Computed properties of Cs2LiAuF6 (I4/mmm)

Cs2LiAuF6 was built from Cs2NaAuF6 (I4/mmm) by replacing Na by Li.

Our DFT code relaxed the cell in r2SCAN, with our DFT code's soft PAW datasets, plane waves to 500 eV, Gaussian smearing of 0.02 eV. That geometry also served for the hybrid HSE06 (our DFT code). A copy was also relaxed with PBEsol (our DFT code) and PBEsol+D3 (GPAW).

Computing times, on virtual CPUs of a shared AMD EPYC server
Method | k-points | One run
r2SCAN (our DFT code) | 6×6×6 | 48 s on 1 CPU
PBEsol (our DFT code) | 6×6×6 | 27 s on 1 CPU
PBEsol+D3 (GPAW) | 6×6×6 | not given
HSE06 (our DFT code) | 4×4×4 | 34 s on 2 CPUs
One run is the wall time to compute the 10-atom cell from scratch, at fixed geometry with those k-points, plus any analysis of its bands, orbitals and charges, which differs between methods.

Tetragonal, I4/mmm (No. 139), with a = 6.092 Å, c = 9.425 Å
F 4e (0, 0, 0.193), 8h (0.275, 0.275, 0)
Li 2a (0, 0, 0)
Cs 4d (0, 1/2, 1/4)
Au 2b (0, 0, 1/2)

Li has 6 F at 1.82 to 2.37 Å; Au has 4 F at 1.94 Å.

Property | Method and value
Band gap (eV) | r2SCAN gives 2.20, HSE06 gives 3.72, PBEsol gives 1.86, PBEsol+D3 gives 1.42
Formation energy (eV/atom) | r2SCAN gives −2.358, PBEsol gives −2.164, PBEsol+D3 gives −2.146
Volume per atom (Å³) | r2SCAN gives 17.49, PBEsol gives 17.36, PBEsol+D3 gives 16.95
Mean static permittivity | r2SCAN gives 11.3, PBEsol gives 12.1
Bulk modulus (GPa) | PBEsol gives 23
Harmonic-mean electron mass (m_e) | r2SCAN gives 7.131
Harmonic-mean hole mass (m_e) | r2SCAN gives 2.68, PBEsol gives 2.54
Long-wavelength refractive index | r2SCAN gives 1.60, PBEsol gives 1.66

In r2SCAN the gap is indirect; the valence edge is mainly F p; the conduction edge is mainly Au d and F p. In Quantum ESPRESSO, PBEsol gives a band gap of 1.66 eV (while in our DFT code it gives 1.86 eV).

At 0 K, r2SCAN finds no imaginary vibration at the zone centre.